Relaxed structures: ZrCd2

Biaxial strain was applied to ZrCd2 in the (001) plane. Positive strain is tensile. The atoms and the rest of the lattice relaxed, so that the only stress is the imposed one.

ZrCd2 (I41/amd), -0.75% biaxial strain in the (001) plane, relaxed in r2SCAN (VASP):
{"group": "I4_1/amd", "origin": 2, "cell": {"a": 4.339, "c": 27.073}, "sites": [["Cd", "8e", 0, 0.25, 0.125], ["Cd", "8e", 0, 0.25, 0.7907], ["Zr", "8e", 0, 0.25, 0.2921]]}

ZrCd2 (I41/amd), -0.75% biaxial strain in the (001) plane, relaxed in PBEsol (Quantum ESPRESSO):
{"group": "I4_1/amd", "origin": 2, "cell": {"a": 4.288, "c": 26.766}, "sites": [["Cd", "8e", 0, 0.25, 0.1251], ["Cd", "8e", 0, 0.25, 0.7912], ["Zr", "8e", 0, 0.25, 0.2917]]}

ZrCd2 (I41/amd), -1.5% biaxial strain in the (001) plane, relaxed in r2SCAN (VASP):
{"group": "I4_1/amd", "origin": 2, "cell": {"a": 4.307, "c": 27.357}, "sites": [["Cd", "8e", 0, 0.25, 0.1248], ["Cd", "8e", 0, 0.25, 0.7908], ["Zr", "8e", 0, 0.25, 0.292]]}

ZrCd2 (I41/amd), -1.5% biaxial strain in the (001) plane, relaxed in PBEsol (Quantum ESPRESSO):
{"group": "I4_1/amd", "origin": 2, "cell": {"a": 4.256, "c": 27.025}, "sites": [["Cd", "8e", 0, 0.25, 0.1249], ["Cd", "8e", 0, 0.25, 0.7913], ["Zr", "8e", 0, 0.25, 0.2916]]}

ZrCd2 (I41/amd), -2.25% biaxial strain in the (001) plane, relaxed in r2SCAN (VASP):
{"group": "I4_1/amd", "origin": 2, "cell": {"a": 4.274, "c": 27.631}, "sites": [["Cd", "8e", 0, 0.25, 0.1245], ["Cd", "8e", 0, 0.25, 0.7909], ["Zr", "8e", 0, 0.25, 0.292]]}

ZrCd2 (I41/amd), -2.25% biaxial strain in the (001) plane, relaxed in PBEsol (Quantum ESPRESSO):
{"group": "I4_1/amd", "origin": 2, "cell": {"a": 4.224, "c": 27.276}, "sites": [["Cd", "8e", 0, 0.25, 0.1246], ["Cd", "8e", 0, 0.25, 0.7915], ["Zr", "8e", 0, 0.25, 0.2915]]}

ZrCd2 (I41/amd), -2.25% biaxial strain in the (001) plane, other dimensions held, relaxed in r2SCAN (VASP):
{"group": "I4_1/amd", "origin": 2, "cell": {"a": 4.274, "c": 26.795}, "sites": [["Cd", "8e", 0, 0.25, 0.1251], ["Cd", "8e", 0, 0.25, 0.7914], ["Zr", "8e", 0, 0.25, 0.292]]}

ZrCd2 (I41/amd), -2.25% biaxial strain in the (001) plane, other dimensions held, relaxed in PBEsol (Quantum ESPRESSO):
{"group": "I4_1/amd", "origin": 2, "cell": {"a": 4.224, "c": 26.513}, "sites": [["Cd", "8e", 0, 0.25, 0.1251], ["Cd", "8e", 0, 0.25, 0.7918], ["Zr", "8e", 0, 0.25, 0.2916]]}
